Relaxed structures: YAu4Ag2

In YAu4Ag2, every Ag atom was replaced by Li, Mg, Cu or Hg. Each began in the structure of YAu4Ag2, and the atoms and the lattice relaxed within its symmetry.

YAu4Ag2 (I4/mmm), relaxed in PBEsol (GPAW):
{"group": "I4/mmm", "cell": {"a": 7.046, "c": 5.325}, "sites": [["Ag", "4d", 0, 0.5, 0.25], ["Au", "8h", 0.198, 0.198, 0.5], ["Y", "2a", 0, 0, 0]]}

YAu4Ag2 (I4/mmm), relaxed in LDA (VASP):
{"group": "I4/mmm", "cell": {"a": 6.969, "c": 5.261}, "sites": [["Ag", "4d", 0, 0.5, 0.25], ["Au", "8h", 0.1977, 0.1977, 0.5], ["Y", "2a", 0, 0, 0]]}

YAu4Ag2 (I4/mmm), relaxed in MS2 (VASP):
{"group": "I4/mmm", "cell": {"a": 7.037, "c": 5.315}, "sites": [["Ag", "4d", 0, 0.5, 0.25], ["Au", "8h", 0.1967, 0.1967, 0.5], ["Y", "2a", 0, 0, 0]]}

YAu4Li2 (I4/mmm), relaxed in PBEsol (GPAW):
{"group": "I4/mmm", "cell": {"a": 6.952, "c": 5.198}, "sites": [["Au", "8h", 0.2016, 0.2016, 0.5], ["Li", "4d", 0, 0.5, 0.25], ["Y", "2a", 0, 0, 0]]}

YAu4Mg2 (I4/mmm), relaxed in PBEsol (GPAW):
{"group": "I4/mmm", "cell": {"a": 6.941, "c": 5.502}, "sites": [["Au", "8h", 0.2011, 0.2011, 0.5], ["Mg", "4d", 0, 0.5, 0.25], ["Y", "2a", 0, 0, 0]]}

YAu4Cu2 (I4/mmm), relaxed in PBEsol (GPAW):
{"group": "I4/mmm", "cell": {"a": 6.841, "c": 5.176}, "sites": [["Au", "8h", 0.2012, 0.2012, 0.5], ["Cu", "4d", 0, 0.5, 0.25], ["Y", "2a", 0, 0, 0]]}

YAu4Hg2 (I4/mmm), unstable to distortion according to a learned potential, relaxed in PBEsol (GPAW):
{"group": "I4/mmm", "cell": {"a": 7.139, "c": 5.485}, "sites": [["Au", "8h", 0.1959, 0.1959, 0.5], ["Hg", "4d", 0, 0.5, 0.25], ["Y", "2a", 0, 0, 0]]}

YAu4Hg2 (I4/mmm), unstable to distortion according to a learned potential, relaxed in LDA (VASP):
{"group": "I4/mmm", "cell": {"a": 7.068, "c": 5.433}, "sites": [["Au", "8h", 0.1953, 0.1953, 0.5], ["Hg", "4d", 0, 0.5, 0.25], ["Y", "2a", 0, 0, 0]]}

YAu4Hg2 (I4/mmm), unstable to distortion according to a learned potential, relaxed in MS2 (VASP):
{"group": "I4/mmm", "cell": {"a": 7.13, "c": 5.468}, "sites": [["Au", "8h", 0.1944, 0.1944, 0.5], ["Hg", "4d", 0, 0.5, 0.25], ["Y", "2a", 0, 0, 0]]}

YAu4Li2 (I4/mmm), held on the lattice of YAu4Ag2, relaxed in r2SCAN (VASP):
{"group": "I4/mmm", "cell": {"a": 7.111, "c": 5.36}, "sites": [["Au", "8h", 0.2019, 0.2019, 0.5], ["Li", "4d", 0, 0.5, 0.25], ["Y", "2a", 0, 0, 0]]}

YAu4Li2 (I4/mmm), held on the lattice of YAu4Ag2, relaxed in PBEsol (GPAW):
{"group": "I4/mmm", "cell": {"a": 7.046, "c": 5.325}, "sites": [["Au", "8h", 0.2018, 0.2018, 0.5], ["Li", "4d", 0, 0.5, 0.25], ["Y", "2a", 0, 0, 0]]}
